Relaxed structures: MgZn3O4

In MgZn3O4, every Zn atom was replaced by Cd or Sn. Each began in the structure of MgZn3O4, and the atoms and the lattice relaxed within its symmetry.

MgCd3O4 (Cm), relaxed in PBE:
{"group": "Cm", "cell": {"a": 12.946, "b": 3.545, "c": 6.182, "beta": 118.2}, "sites": [["Cd", "2a", 0.002, 0, 0.67], ["Cd", "2a", 0.2423, 0, 0.5807], ["Cd", "2a", 0.2552, 0.5, 0.0857], ["Mg", "2a", 0.0004, 0.5, 0.1648], ["O", "2a", 0.0461, 0, 0.3573], ["O", "2a", 0.0598, 0.5, 0.9167], ["O", "2a", 0.3087, 0.5, 0.4786], ["O", "2a", 0.3249, 0, 0.9857]]}

MgSn3O4 (Cm), held on the lattice of MgZn3O4, relaxed in PBE:
{"group": "Cm", "cell": {"a": 11.955, "b": 3.292, "c": 5.677, "beta": 118.34}, "sites": [["Mg", "2a", 0.0214, 0.5, 0.8579], ["O", "2a", 0.1071, 0, 0.0047], ["O", "2a", 0.296, 0.5, 0.1268], ["O", "2a", 0.3784, 0, 0.5174], ["O", "2a", 0.4462, 0, 0.0833], ["Sn", "2a", 0.245, 0.5, 0.4303], ["Sn", "2a", 0.2455, 0, 0.8739], ["Sn", "2a", 0.4999, 0.5, 0.3451]]}
